Relaxed structures: Ti2S3Se

A uniaxial stress strained a sheet of Ti2S3Se along a shortest lattice vector. Positive strain is tensile. The atoms and the rest of the lattice relaxed, so that the only stress is the imposed one.

A sheet of Ti2S3Se, relaxed in LDA (VASP):
6
Lattice="0 -5.6987 0 3.2895 0 0 0 0 16.1557" pbc="T T F"
Se 1.645 -4.787 6.513
S 0 -1.889 6.648
Ti 1.645 -2.832 8.082
Ti 0 -0.017 8.269
S 1.645 -4.706 9.624
S 0 -1.914 9.634

A sheet of Ti2S3Se, -2% uniaxial strain along a shortest lattice vector, relaxed in LDA (VASP):
6
Lattice="0 -5.7378 0 3.2237 0 0 0 0 16.1557" pbc="T T F"
Se 1.612 -4.803 6.496
S 0 -1.895 6.649
Ti 1.612 -2.866 8.098
Ti 0 -0.033 8.256
S 1.612 -4.741 9.626
S 0 -1.92 9.646

A sheet of Ti2S3Se, -2% uniaxial strain along a shortest lattice vector, relaxed in PBE (CP2K):
6
Lattice="0 -5.8893 0 3.3117 0 0 0 0 16.1557" pbc="T T F"
Se 1.656 -4.931 6.484
S 0 -1.954 6.638
Ti 1.656 -2.934 8.105
Ti 0 -0.028 8.249
S 1.656 -4.872 9.635
S 0 -1.967 9.659

A sheet of Ti2S3Se, -1% uniaxial strain along a shortest lattice vector, relaxed in LDA (VASP):
6
Lattice="0 -5.7176 0 3.2566 0 0 0 0 16.1557" pbc="T T F"
Se 1.628 -4.796 6.506
S 0 -1.892 6.648
Ti 1.628 -2.848 8.088
Ti 0 -0.023 8.264
S 1.628 -4.723 9.626
S 0 -1.918 9.638

A sheet of Ti2S3Se, -1% uniaxial strain along a shortest lattice vector, relaxed in PBE (CP2K):
6
Lattice="0 -5.8717 0 3.3455 0 0 0 0 16.1557" pbc="T T F"
Se 1.673 -4.921 6.49
S 0 -1.952 6.64
Ti 1.673 -2.92 8.1
Ti 0 -0.023 8.254
S 1.673 -4.857 9.632
S 0 -1.962 9.655

A sheet of Ti2S3Se, +1% uniaxial strain along a shortest lattice vector, relaxed in LDA (VASP):
6
Lattice="0 -5.6798 0 3.3224 0 0 0 0 16.1557" pbc="T T F"
Se 1.661 -4.777 6.518
S 0 -1.888 6.651
Ti 1.661 -2.817 8.079
Ti 0 -0.011 8.272
S 1.661 -4.691 9.622
S 0 -1.909 9.63

A sheet of Ti2S3Se, +1% uniaxial strain along a shortest lattice vector, relaxed in PBE (CP2K):
6
Lattice="0 -5.8349 0 3.4131 0 0 0 0 16.1557" pbc="T T F"
Se 1.707 -4.901 6.499
S 0 -1.947 6.643
Ti 1.707 -2.893 8.089
Ti 0 -0.014 8.265
S 1.707 -4.825 9.628
S 0 -1.952 9.648

A sheet of Ti2S3Se, +2% uniaxial strain along a shortest lattice vector, relaxed in LDA (VASP):
6
Lattice="0 -5.6597 0 3.3553 0 0 0 0 16.1557" pbc="T T F"
Se 1.678 -4.766 6.522
S 0 -1.886 6.652
Ti 1.678 -2.802 8.072
Ti 0 -0.005 8.278
S 1.678 -4.673 9.62
S 0 -1.903 9.627

A sheet of Ti2S3Se, +2% uniaxial strain along a shortest lattice vector, relaxed in PBE (CP2K):
6
Lattice="0 -5.8159 0 3.4469 0 0 0 0 16.1557" pbc="T T F"
Se 1.723 -4.89 6.503
S 0 -1.945 6.645
Ti 1.723 -2.88 8.082
Ti 0 -0.01 8.271
S 1.723 -4.808 9.625
S 0 -1.946 9.645

A sheet of Ti2S3Se, +2% uniaxial strain along a shortest lattice vector, other dimensions held, relaxed in LDA (VASP):
6
Lattice="0 -5.6992 0 3.3553 0 0 0 0 16.1557" pbc="T T F"
Se 1.678 -4.798 6.526
S 0 -1.897 6.655
Ti 1.678 -2.824 8.073
Ti 0 -0.009 8.278
S 1.678 -4.704 9.616
S 0 -1.915 9.624

A sheet of Ti2S3Se, +2% uniaxial strain along a shortest lattice vector, other dimensions held, relaxed in PBE (CP2K):
6
Lattice="0 -5.8533 0 3.4469 0 0 0 0 16.1557" pbc="T T F"
Se 1.723 -4.922 6.507
S 0 -1.956 6.646
Ti 1.723 -2.9 8.08
Ti 0 -0.013 8.273
S 1.723 -4.836 9.623
S 0 -1.958 9.641
